Relaxed structures: Ge4Se3Te

In Ge4Se3Te, one Te atom in 4 was replaced by Cl or Sb. All runs used one cell of 32 atoms, in which the atoms and the lattice relaxed.

Ge4Se3Te (Pmn21), relaxed in r2SCAN:
{"group": "Pmn2_1", "cell": {"a": 11.519, "b": 5.863, "c": 5.876}, "sites": [["Ge", "2a", 0, 0.2067, 0.998], ["Ge", "2a", 0, 0.7587, 0.4641], ["Ge", "4b", 0.2458, 0.709, 0.9649], ["Se", "2a", 0, 0.7654, 0.0311], ["Se", "4b", 0.2494, 0.2735, 0.0253], ["Te", "2a", 0, 0.2447, 0.5257]]}

Ge4Se3Te (Pmn21), relaxed in PBEsol:
{"group": "Pmn2_1", "cell": {"a": 11.337, "b": 5.682, "c": 5.733}, "sites": [["Ge", "2a", 0, 0.2298, 0.0025], ["Ge", "2a", 0, 0.7506, 0.4723], ["Ge", "4b", 0.2428, 0.7269, 0.9723], ["Se", "2a", 0, 0.7504, 0.0204], ["Se", "4b", 0.2497, 0.2562, 0.0192], ["Te", "2a", 0, 0.2504, 0.5212]]}

Cl substituting for Te in Ge4Se3Te (Pmn21), 1 in 4, relaxed in r2SCAN:
32
Lattice="0 5.8422 5.8367 0 -5.8232 5.8178 11.5641 0 0" pbc="T T T"
Ge 0 -1.547 2.735
Ge 3.104 1.7 2.719
Ge 8.46 1.7 2.719
Ge 5.782 -1.306 2.865
Se 2.902 -1.602 3.034
Se 8.662 -1.602 3.034
Se 5.782 1.43 3.023
Cl 0 1.385 3.279
Ge 5.782 -4.37 5.605
Ge 2.865 -1.674 5.621
Ge 8.699 -1.674 5.621
Ge 2.857 4.154 5.635
Ge 8.707 4.154 5.635
Ge 5.782 1.461 5.661
Ge 0 1.245 5.819
Ge 0 -4.606 5.901
Te 5.782 -1.399 5.91
Te 5.782 4.433 5.92
Se 2.928 -4.224 5.975
Se 8.637 -4.224 5.975
Se 0 -1.319 5.978
Se 2.898 1.603 5.974
Se 8.666 1.603 5.974
Se 0 4.471 6.037
Ge 0 -1.389 8.51
Ge 3.003 1.7 8.552
Ge 8.561 1.7 8.552
Ge 5.782 -1.207 8.696
Se 5.782 1.458 8.846
Se 2.922 -1.587 8.86
Se 8.642 -1.587 8.86
Te 0 1.424 8.929

Cl substituting for Te in Ge4Se3Te (Pmn21), 1 in 4, relaxed in PBEsol:
32
Lattice="0 5.6547 5.6794 0 -5.6591 5.6838 11.3685 0 0" pbc="T T T"
Ge 3.01 1.556 2.684
Ge 8.358 1.556 2.684
Ge 0 -1.415 2.766
Se 2.842 -1.456 2.923
Se 8.527 -1.456 2.923
Ge 5.684 -1.352 2.863
Cl 0 1.424 2.933
Se 5.684 1.411 2.91
Ge 5.684 -4.249 5.544
Ge 2.766 -1.538 5.542
Ge 8.602 -1.538 5.542
Ge 2.764 4.119 5.543
Ge 8.605 4.119 5.543
Ge 5.684 1.408 5.588
Ge 0 -4.374 5.743
Ge 0 1.274 5.732
Se 2.847 -4.215 5.775
Se 8.522 -4.215 5.775
Se 0 -1.391 5.797
Te 5.684 -1.414 5.766
Se 2.836 1.441 5.77
Se 8.533 1.441 5.77
Te 5.684 4.246 5.762
Se 0 4.268 5.802
Ge 0 -1.435 8.442
Ge 2.955 1.553 8.366
Ge 8.413 1.553 8.366
Ge 5.684 -1.301 8.546
Se 2.844 -1.458 8.606
Se 8.524 -1.458 8.606
Te 0 1.411 8.601
Se 5.684 1.417 8.583

Sb substituting for Te in Ge4Se3Te (Pmn21), 1 in 4, relaxed in r2SCAN:
32
Lattice="0 5.8358 5.9119 0 -5.8309 5.9072 11.4364 0 0" pbc="T T T"
Ge 0 -1.404 2.729
Ge 2.861 1.704 2.717
Ge 8.576 1.704 2.717
Ge 5.718 -1.225 2.954
Se 2.86 -1.616 3.109
Se 8.577 -1.616 3.109
Sb 0 1.405 3.101
Se 5.718 1.383 3.121
Ge 5.718 -4.399 5.701
Ge 2.787 -1.679 5.682
Ge 8.649 -1.679 5.682
Ge 5.718 1.438 5.682
Ge 2.795 4.148 5.695
Ge 8.642 4.148 5.695
Ge 0 -4.613 5.922
Ge 0 1.255 5.853
Se 2.849 -4.225 6.062
Se 8.588 -4.225 6.062
Te 5.718 -1.406 6.075
Se 0 -1.347 6.101
Se 2.847 1.609 6.078
Se 8.589 1.609 6.078
Te 5.718 4.408 6.082
Se 0 4.458 6.107
Ge 0 -1.482 8.641
Ge 2.901 1.675 8.656
Ge 8.535 1.675 8.656
Ge 5.718 -1.213 8.865
Se 2.863 -1.598 9.02
Se 8.573 -1.598 9.02
Te 0 1.402 9.043
Se 5.718 1.381 9.073

Sb substituting for Te in Ge4Se3Te (Pmn21), 1 in 4, relaxed in PBEsol:
32
Lattice="0 5.6728 5.741 0 -5.6817 5.7499 11.2663 0 0" pbc="T T T"
Ge 0 -1.395 2.729
Ge 2.853 1.574 2.685
Ge 8.414 1.574 2.685
Ge 5.633 -1.299 2.909
Se 2.819 -1.479 2.979
Se 8.447 -1.479 2.979
Sb 0 1.399 2.982
Se 5.633 1.403 2.98
Ge 5.633 -4.255 5.598
Ge 2.72 -1.558 5.57
Ge 8.546 -1.558 5.57
Ge 5.633 1.422 5.581
Ge 2.723 4.113 5.577
Ge 8.543 4.113 5.577
Ge 0 1.305 5.72
Ge 0 -4.383 5.794
Se 2.812 -4.213 5.845
Se 8.454 -4.213 5.845
Se 0 -1.418 5.881
Te 5.633 -1.415 5.879
Se 2.808 1.464 5.86
Se 8.458 1.464 5.86
Se 0 4.241 5.871
Te 5.633 4.249 5.872
Ge 0 -1.465 8.48
Ge 2.884 1.545 8.46
Ge 8.382 1.545 8.46
Se 2.823 -1.47 8.73
Se 8.444 -1.47 8.73
Ge 5.633 -1.287 8.656
Te 0 1.398 8.743
Se 5.633 1.402 8.751
